Relaxed structures: MgAl2O4

Biaxial strain was applied to MgAl2O4 in the (0001) plane. Positive strain is tensile. Indices refer to the conventional cell of the ordered crystal (R3m). On the cubic axes of the simpler crystal in which Mg and Al aren't told apart, (0001) is of the type {111}. The atoms and the rest of the lattice relaxed, so that the only stress is the imposed one.

MgAl2O4 (R3m), relaxed in PBE (VASP):
{"group": "R3m", "cell": {"a": 5.748, "c": 14.197}, "sites": [["Al", "3a", 0, 0, 0.6197], ["Al", "9b", 0.1714, 0.3427, 0.8322], ["Mg", "3a", 0, 0, 0.0014], ["Mg", "3a", 0, 0, 0.3785], ["O", "3a", 0, 0, 0.2402], ["O", "3a", 0, 0, 0.754], ["O", "9b", 0.0271, 0.5135, 0.7608], ["O", "9b", 0.1732, 0.3464, 0.5758]]}

MgAl2O4 (R3m), relaxed in LAK (VASP):
{"group": "R3m", "cell": {"a": 5.703, "c": 14.081}, "sites": [["Al", "3a", 0, 0, 0.3798], ["Al", "9b", 0.0088, 0.5044, 0.5011], ["Mg", "3a", 0, 0, 0.6219], ["Mg", "3a", 0, 0, 0.9986], ["O", "3a", 0, 0, 0.2456], ["O", "3a", 0, 0, 0.7602], ["O", "9b", 0.0131, 0.5066, 0.7574], ["O", "9b", 0.1802, 0.3604, 0.5728]]}

MgAl2O4 (R3m), -0.5% biaxial strain in the (0001) plane, relaxed in PBE (VASP):
{"group": "R3m", "cell": {"a": 5.719, "c": 14.232}, "sites": [["Al", "3a", 0, 0, 0.6199], ["Al", "9b", 0.1712, 0.3423, 0.8322], ["Mg", "3a", 0, 0, 0.0016], ["Mg", "3a", 0, 0, 0.3778], ["O", "3a", 0, 0, 0.24], ["O", "3a", 0, 0, 0.7541], ["O", "9b", 0.0266, 0.5133, 0.7608], ["O", "9b", 0.1733, 0.3466, 0.5759]]}

MgAl2O4 (R3m), -0.5% biaxial strain in the (0001) plane, relaxed in LAK (VASP):
{"group": "R3m", "cell": {"a": 5.675, "c": 14.115}, "sites": [["Al", "3a", 0, 0, 0.6205], ["Al", "9b", 0.1709, 0.3418, 0.8322], ["Mg", "3a", 0, 0, 0.0015], ["Mg", "3a", 0, 0, 0.3774], ["O", "3a", 0, 0, 0.2397], ["O", "3a", 0, 0, 0.7545], ["O", "9b", 0.0266, 0.5133, 0.7606], ["O", "9b", 0.1733, 0.3466, 0.576]]}

MgAl2O4 (R3m), -1% biaxial strain in the (0001) plane, relaxed in PBE (VASP):
{"group": "R3m", "cell": {"a": 5.69, "c": 14.267}, "sites": [["Al", "3a", 0, 0, 0.6202], ["Al", "9b", 0.171, 0.342, 0.8322], ["Mg", "3a", 0, 0, 0.0017], ["Mg", "3a", 0, 0, 0.3771], ["O", "3a", 0, 0, 0.2399], ["O", "3a", 0, 0, 0.7541], ["O", "9b", 0.0261, 0.513, 0.7608], ["O", "9b", 0.1734, 0.3468, 0.576]]}

MgAl2O4 (R3m), -1% biaxial strain in the (0001) plane, relaxed in LAK (VASP):
{"group": "R3m", "cell": {"a": 5.646, "c": 14.149}, "sites": [["Al", "3a", 0, 0, 0.3793], ["Al", "9b", 0.0081, 0.5041, 0.5011], ["Mg", "3a", 0, 0, 0.6233], ["Mg", "3a", 0, 0, 0.9984], ["O", "3a", 0, 0, 0.2455], ["O", "3a", 0, 0, 0.7604], ["O", "9b", 0.0134, 0.5067, 0.7572], ["O", "9b", 0.1797, 0.3594, 0.5728]]}

MgAl2O4 (R3m), -1.5% biaxial strain in the (0001) plane, relaxed in PBE (VASP):
{"group": "R3m", "cell": {"a": 5.661, "c": 14.302}, "sites": [["Al", "3a", 0, 0, 0.3795], ["Al", "9b", 0.0083, 0.5042, 0.5012], ["Mg", "3a", 0, 0, 0.6236], ["Mg", "3a", 0, 0, 0.9982], ["O", "3a", 0, 0, 0.2458], ["O", "3a", 0, 0, 0.7603], ["O", "9b", 0.0136, 0.5068, 0.7572], ["O", "9b", 0.1795, 0.3589, 0.5725]]}

MgAl2O4 (R3m), -1.5% biaxial strain in the (0001) plane, relaxed in LAK (VASP):
{"group": "R3m", "cell": {"a": 5.618, "c": 14.183}, "sites": [["Al", "3a", 0, 0, 0.379], ["Al", "9b", 0.0078, 0.5039, 0.5011], ["Mg", "3a", 0, 0, 0.6239], ["Mg", "3a", 0, 0, 0.9982], ["O", "3a", 0, 0, 0.2454], ["O", "3a", 0, 0, 0.7606], ["O", "9b", 0.0136, 0.5068, 0.7571], ["O", "9b", 0.1794, 0.3589, 0.5727]]}

MgAl2O4 (R3m), -1.5% biaxial strain in the (0001) plane, other dimensions held, relaxed in PBE (VASP):
{"group": "R3m", "cell": {"a": 5.661, "c": 14.197}, "sites": [["Al", "3a", 0, 0, 0.3795], ["Al", "9b", 0.0083, 0.5042, 0.5011], ["Mg", "3a", 0, 0, 0.6232], ["Mg", "3a", 0, 0, 0.9983], ["O", "3a", 0, 0, 0.2458], ["O", "3a", 0, 0, 0.7601], ["O", "9b", 0.0135, 0.5068, 0.7573], ["O", "9b", 0.1795, 0.359, 0.5727]]}

MgAl2O4 (R3m), -1.5% biaxial strain in the (0001) plane, other dimensions held, relaxed in LAK (VASP):
{"group": "R3m", "cell": {"a": 5.618, "c": 14.081}, "sites": [["Al", "3a", 0, 0, 0.379], ["Al", "9b", 0.0078, 0.5039, 0.5011], ["Mg", "3a", 0, 0, 0.6235], ["Mg", "3a", 0, 0, 0.9984], ["O", "3a", 0, 0, 0.2454], ["O", "3a", 0, 0, 0.7604], ["O", "9b", 0.0134, 0.5067, 0.7571], ["O", "9b", 0.1795, 0.359, 0.5729]]}
